Crystal record: Ag2AsPSe2 (P21/m)

Ag2AsPSe2 was built from AgPSe (Pnma) by making a 1 + 1 superlattice of P and As (100) planes (on the ordered crystal's own axes).

We optimised the atoms and lattice with plane-wave r2SCAN in VASP, keeping the symmetry. We then ran the hybrid HSE06 (VASP) on the result. For comparison we relaxed it with PBEsol (VASP) and the machine-learned potential PET-MAD-S 1.6.

Computing times, on virtual CPUs of a shared Intel Xeon server
Method | k-points | One run
r2SCAN (VASP) | 8×5×3 | not given
r2SCAN (GPAW) | 8×5×3 | 2.6 min on 8 CPUs
PBEsol (VASP) | 8×5×3 | not given
LAK (VASP) | 8×5×3 | not given
TASK (VASP) | 8×5×3 | not given
HSE06 (VASP) | 8×6×4 | not given
PET-MAD-S 1.6 | n/a | under 1 s on 1 CPU
One run is the wall time to compute the 12-atom cell from scratch, at fixed geometry with those k-points, plus any analysis of its bands, orbitals and charges, which differs between methods. HSE06 (VASP) takes its exact exchange from every second k-point along each axis.

The formation energy's elemental references include orthorhombic P. HSE06 tends to make a metal's bands too wide and its moments too large, so a GGA is often nearer to measurement. The density of states is a broadened average over interpolated bands, and can be 20% or more from the value at the Fermi level itself. A review of the runs doubts the density of states, as the average over energy may be far from the value at the Fermi level itself, and can even change the other way.

The crystal is monoclinic (P21/m). Its primitive cell in POSCAR format:
Ag2AsPSe2
1.0
0 -3.8054 0
-6.075 0 -0.0906
-0.1872 0 -12.4854
As P Se Ag
2 2 4 4
Direct
0.25 0.3643 0.0092
0.75 0.6357 0.9908
0.75 0.8888 0.4944
0.25 0.1112 0.5056
0.25 0.2905 0.3454
0.75 0.7095 0.6546
0.75 0.7782 0.1651
0.25 0.2218 0.8349
0.25 0.0789 0.1644
0.75 0.9211 0.8356
0.75 0.5991 0.3664
0.25 0.4009 0.6336

Property | r2SCAN | HSE06 | PBEsol | PET-MAD-S 1.6
Formation energy (eV/atom) | −0.082 | n/a | −0.018 | −0.081
Volume per atom (Å³) | 24.05 | n/a | 23.36 | 24.27
Bulk modulus (GPa) | n/a | n/a | n/a | 46
Density of states within 0.4 eV of E_F (states/eV per atom) | 0.15 | 0.08 | 0.15 | n/a

It has no band gap in r2SCAN, and the states at the Fermi level are mainly Se p and Ag d. It has none in HSE06 either.

At 0 K, PET-MAD-S 1.6 finds a vibration that is very soft or unstable.